Relaxed structures: Ni4InSn2Sb

In Ni4InSn2Sb, every In atom was replaced by Cu, Ga, Ag or Bi. Each began in the structure of Ni4InSn2Sb, and the atoms and the lattice relaxed within its symmetry.

Ni4InSn2Sb (I4/mmm), unstable to distortion according to a learned potential, relaxed in r2SCAN (our DFT code):
{"group": "I4/mmm", "cell": {"a": 5.203, "c": 10.474}, "sites": [["In", "2a", 0, 0, 0], ["Ni", "4c", 0, 0.5, 0], ["Ni", "4e", 0, 0, 0.2525], ["Sb", "2b", 0, 0, 0.5], ["Sn", "4d", 0, 0.5, 0.25]]}

Ni4InSn2Sb (I4/mmm), unstable to distortion according to a learned potential, relaxed in SOGGA11 (VASP):
{"group": "I4/mmm", "cell": {"a": 5.341, "c": 10.731}, "sites": [["In", "2a", 0, 0, 0], ["Ni", "4c", 0, 0.5, 0], ["Ni", "4e", 0, 0, 0.254], ["Sb", "2b", 0, 0, 0.5], ["Sn", "4d", 0, 0.5, 0.25]]}

Ni4InSn2Sb (I4/mmm), unstable to distortion according to a learned potential, relaxed in r2SCAN+rVV10 (our DFT code):
{"group": "I4/mmm", "cell": {"a": 5.18, "c": 10.422}, "sites": [["In", "2a", 0, 0, 0], ["Ni", "4c", 0, 0.5, 0], ["Ni", "4e", 0, 0, 0.252], ["Sb", "2b", 0, 0, 0.5], ["Sn", "4d", 0, 0.5, 0.25]]}

Ni4InSn2Sb (I4/mmm), unstable to distortion according to a learned potential, relaxed in HISS (our DFT code):
{"group": "I4/mmm", "cell": {"a": 5.095, "c": 10.752}, "sites": [["In", "2a", 0, 0, 0], ["Ni", "4c", 0, 0.5, 0], ["Ni", "4e", 0, 0, 0.2528], ["Sb", "2b", 0, 0, 0.5], ["Sn", "4d", 0, 0.5, 0.25]]}

Ni4CuSn2Sb (I4/mmm), unstable to distortion according to a learned potential, relaxed in PBEsol (our DFT code):
{"group": "I4/mmm", "cell": {"a": 5.031, "c": 10.195}, "sites": [["Cu", "2a", 0, 0, 0], ["Ni", "4c", 0, 0.5, 0], ["Ni", "4e", 0, 0, 0.236], ["Sb", "2b", 0, 0, 0.5], ["Sn", "4d", 0, 0.5, 0.25]]}

Ni4CuSn2Sb (I4/mmm), unstable to distortion according to a learned potential, relaxed in SOGGA11 (VASP):
{"group": "I4/mmm", "cell": {"a": 5.205, "c": 10.521}, "sites": [["Cu", "2a", 0, 0, 0], ["Ni", "4c", 0, 0.5, 0], ["Ni", "4e", 0, 0, 0.2399], ["Sb", "2b", 0, 0, 0.5], ["Sn", "4d", 0, 0.5, 0.25]]}

Ni4CuSn2Sb (I4/mmm), unstable to distortion according to a learned potential, relaxed in r2SCAN+rVV10 (our DFT code):
{"group": "I4/mmm", "cell": {"a": 5.044, "c": 10.208}, "sites": [["Cu", "2a", 0, 0, 0], ["Ni", "4c", 0, 0.5, 0], ["Ni", "4e", 0, 0, 0.2369], ["Sb", "2b", 0, 0, 0.5], ["Sn", "4d", 0, 0.5, 0.25]]}

Ni4CuSn2Sb (I4/mmm), unstable to distortion according to a learned potential, relaxed in HSE06 (our DFT code):
{"group": "I4/mmm", "cell": {"a": 5.069, "c": 10.206}, "sites": [["Cu", "2a", 0, 0, 0], ["Ni", "4c", 0, 0.5, 0], ["Ni", "4e", 0, 0, 0.2436], ["Sb", "2b", 0, 0, 0.5], ["Sn", "4d", 0, 0.5, 0.25]]}

Ni4CuSn2Sb (I4/mmm), unstable to distortion according to a learned potential, relaxed in HISS (our DFT code):
{"group": "I4/mmm", "cell": {"a": 4.987, "c": 10.469}, "sites": [["Cu", "2a", 0, 0, 0], ["Ni", "4c", 0, 0.5, 0], ["Ni", "4e", 0, 0, 0.2451], ["Sb", "2b", 0, 0, 0.5], ["Sn", "4d", 0, 0.5, 0.25]]}

Ni4GaSn2Sb (I4/mmm), unstable to distortion according to a learned potential, relaxed in PBEsol (our DFT code):
{"group": "I4/mmm", "cell": {"a": 5.09, "c": 10.256}, "sites": [["Ga", "2a", 0, 0, 0], ["Ni", "4c", 0, 0.5, 0], ["Ni", "4e", 0, 0, 0.2322], ["Sb", "2b", 0, 0, 0.5], ["Sn", "4d", 0, 0.5, 0.25]]}

Ni4GaSn2Sb (I4/mmm), unstable to distortion according to a learned potential, relaxed in SOGGA11 (VASP):
{"group": "I4/mmm", "cell": {"a": 5.264, "c": 10.555}, "sites": [["Ga", "2a", 0, 0, 0], ["Ni", "4c", 0, 0.5, 0], ["Ni", "4e", 0, 0, 0.236], ["Sb", "2b", 0, 0, 0.5], ["Sn", "4d", 0, 0.5, 0.25]]}

Ni4GaSn2Sb (I4/mmm), unstable to distortion according to a learned potential, relaxed in r2SCAN+rVV10 (our DFT code):
{"group": "I4/mmm", "cell": {"a": 5.1, "c": 10.287}, "sites": [["Ga", "2a", 0, 0, 0], ["Ni", "4c", 0, 0.5, 0], ["Ni", "4e", 0, 0, 0.2312], ["Sb", "2b", 0, 0, 0.5], ["Sn", "4d", 0, 0.5, 0.25]]}

Ni4GaSn2Sb (I4/mmm), unstable to distortion according to a learned potential, relaxed in HSE06 (our DFT code):
{"group": "I4/mmm", "cell": {"a": 5.067, "c": 10.519}, "sites": [["Ga", "2a", 0, 0, 0], ["Ni", "4c", 0, 0.5, 0], ["Ni", "4e", 0, 0, 0.2297], ["Sb", "2b", 0, 0, 0.5], ["Sn", "4d", 0, 0.5, 0.25]]}

Ni4GaSn2Sb (I4/mmm), unstable to distortion according to a learned potential, relaxed in HISS (our DFT code):
{"group": "I4/mmm", "cell": {"a": 5.016, "c": 10.602}, "sites": [["Ga", "2a", 0, 0, 0], ["Ni", "4c", 0, 0.5, 0], ["Ni", "4e", 0, 0, 0.2264], ["Sb", "2b", 0, 0, 0.5], ["Sn", "4d", 0, 0.5, 0.25]]}

Ni4AgSn2Sb (I4/mmm), unstable to distortion according to a learned potential, relaxed in PBEsol (our DFT code):
{"group": "I4/mmm", "cell": {"a": 5.107, "c": 10.277}, "sites": [["Ag", "2a", 0, 0, 0], ["Ni", "4c", 0, 0.5, 0], ["Ni", "4e", 0, 0, 0.2523], ["Sb", "2b", 0, 0, 0.5], ["Sn", "4d", 0, 0.5, 0.25]]}

Ni4AgSn2Sb (I4/mmm), unstable to distortion according to a learned potential, relaxed in SOGGA11 (VASP):
{"group": "I4/mmm", "cell": {"a": 5.273, "c": 10.654}, "sites": [["Ag", "2a", 0, 0, 0], ["Ni", "4c", 0, 0.5, 0], ["Ni", "4e", 0, 0, 0.254], ["Sb", "2b", 0, 0, 0.5], ["Sn", "4d", 0, 0.5, 0.25]]}

Ni4AgSn2Sb (I4/mmm), unstable to distortion according to a learned potential, relaxed in r2SCAN+rVV10 (our DFT code):
{"group": "I4/mmm", "cell": {"a": 5.114, "c": 10.341}, "sites": [["Ag", "2a", 0, 0, 0], ["Ni", "4c", 0, 0.5, 0], ["Ni", "4e", 0, 0, 0.2533], ["Sb", "2b", 0, 0, 0.5], ["Sn", "4d", 0, 0.5, 0.25]]}

Ni4AgSn2Sb (I4/mmm), unstable to distortion according to a learned potential, relaxed in HSE06 (our DFT code):
{"group": "I4/mmm", "cell": {"a": 5.143, "c": 10.299}, "sites": [["Ag", "2a", 0, 0, 0], ["Ni", "4c", 0, 0.5, 0], ["Ni", "4e", 0, 0, 0.2551], ["Sb", "2b", 0, 0, 0.5], ["Sn", "4d", 0, 0.5, 0.25]]}

Ni4AgSn2Sb (I4/mmm), unstable to distortion according to a learned potential, relaxed in HISS (our DFT code):
{"group": "I4/mmm", "cell": {"a": 5.119, "c": 10.271}, "sites": [["Ag", "2a", 0, 0, 0], ["Ni", "4c", 0, 0.5, 0], ["Ni", "4e", 0, 0, 0.2563], ["Sb", "2b", 0, 0, 0.5], ["Sn", "4d", 0, 0.5, 0.25]]}

Ni4BiSn2Sb (I4/mmm), unstable to distortion according to a learned potential, relaxed in PBEsol (our DFT code):
{"group": "I4/mmm", "cell": {"a": 5.224, "c": 10.483}, "sites": [["Bi", "2a", 0, 0, 0], ["Ni", "4c", 0, 0.5, 0], ["Ni", "4e", 0, 0, 0.2588], ["Sb", "2b", 0, 0, 0.5], ["Sn", "4d", 0, 0.5, 0.25]]}

Ni4BiSn2Sb (I4/mmm), unstable to distortion according to a learned potential, relaxed in SOGGA11 (VASP):
{"group": "I4/mmm", "cell": {"a": 5.373, "c": 10.781}, "sites": [["Bi", "2a", 0, 0, 0], ["Ni", "4c", 0, 0.5, 0], ["Ni", "4e", 0, 0, 0.2566], ["Sb", "2b", 0, 0, 0.5], ["Sn", "4d", 0, 0.5, 0.25]]}

Ni4BiSn2Sb (I4/mmm), unstable to distortion according to a learned potential, relaxed in r2SCAN+rVV10 (our DFT code):
{"group": "I4/mmm", "cell": {"a": 5.236, "c": 10.518}, "sites": [["Bi", "2a", 0, 0, 0], ["Ni", "4c", 0, 0.5, 0], ["Ni", "4e", 0, 0, 0.2585], ["Sb", "2b", 0, 0, 0.5], ["Sn", "4d", 0, 0.5, 0.25]]}

Ni4BiSn2Sb (I4/mmm), unstable to distortion according to a learned potential, relaxed in HSE06 (our DFT code):
{"group": "I4/mmm", "cell": {"a": 5.253, "c": 10.506}, "sites": [["Bi", "2a", 0, 0, 0], ["Ni", "4c", 0, 0.5, 0], ["Ni", "4e", 0, 0, 0.2588], ["Sb", "2b", 0, 0, 0.5], ["Sn", "4d", 0, 0.5, 0.25]]}

Ni4BiSn2Sb (I4/mmm), unstable to distortion according to a learned potential, relaxed in HISS (our DFT code):
{"group": "I4/mmm", "cell": {"a": 5.229, "c": 10.462}, "sites": [["Bi", "2a", 0, 0, 0], ["Ni", "4c", 0, 0.5, 0], ["Ni", "4e", 0, 0, 0.2589], ["Sb", "2b", 0, 0, 0.5], ["Sn", "4d", 0, 0.5, 0.25]]}

Ni4AgSn2Sb (I4/mmm), held on the lattice of Ni4InSn2Sb, relaxed in r2SCAN (our DFT code):
{"group": "I4/mmm", "cell": {"a": 5.203, "c": 10.474}, "sites": [["Ag", "2a", 0, 0, 0], ["Ni", "4c", 0, 0.5, 0], ["Ni", "4e", 0, 0, 0.2551], ["Sb", "2b", 0, 0, 0.5], ["Sn", "4d", 0, 0.5, 0.25]]}

Ni4AgSn2Sb (I4/mmm), held on the lattice of Ni4InSn2Sb, relaxed in PBEsol (our DFT code):
{"group": "I4/mmm", "cell": {"a": 5.171, "c": 10.387}, "sites": [["Ag", "2a", 0, 0, 0], ["Ni", "4c", 0, 0.5, 0], ["Ni", "4e", 0, 0, 0.2533], ["Sb", "2b", 0, 0, 0.5], ["Sn", "4d", 0, 0.5, 0.25]]}

Ni4AgSn2Sb (I4/mmm), held on the lattice of Ni4InSn2Sb, relaxed in SOGGA11 (VASP):
{"group": "I4/mmm", "cell": {"a": 5.341, "c": 10.732}, "sites": [["Ag", "2a", 0, 0, 0], ["Ni", "4c", 0, 0.5, 0], ["Ni", "4e", 0, 0, 0.2552], ["Sb", "2b", 0, 0, 0.5], ["Sn", "4d", 0, 0.5, 0.25]]}

Ni4AgSn2Sb (I4/mmm), held on the lattice of Ni4InSn2Sb, relaxed in r2SCAN+rVV10 (our DFT code):
{"group": "I4/mmm", "cell": {"a": 5.18, "c": 10.423}, "sites": [["Ag", "2a", 0, 0, 0], ["Ni", "4c", 0, 0.5, 0], ["Ni", "4e", 0, 0, 0.2543], ["Sb", "2b", 0, 0, 0.5], ["Sn", "4d", 0, 0.5, 0.25]]}

Ni4AgSn2Sb (I4/mmm), held on the lattice of Ni4InSn2Sb, relaxed in HSE06 (our DFT code):
{"group": "I4/mmm", "cell": {"a": 5.145, "c": 10.667}, "sites": [["Ag", "2a", 0, 0, 0], ["Ni", "4c", 0, 0.5, 0], ["Ni", "4e", 0, 0, 0.2571], ["Sb", "2b", 0, 0, 0.5], ["Sn", "4d", 0, 0.5, 0.25]]}

Ni4AgSn2Sb (I4/mmm), held on the lattice of Ni4InSn2Sb, relaxed in HISS (our DFT code):
{"group": "I4/mmm", "cell": {"a": 5.094, "c": 10.754}, "sites": [["Ag", "2a", 0, 0, 0], ["Ni", "4c", 0, 0.5, 0], ["Ni", "4e", 0, 0, 0.2594], ["Sb", "2b", 0, 0, 0.5], ["Sn", "4d", 0, 0.5, 0.25]]}
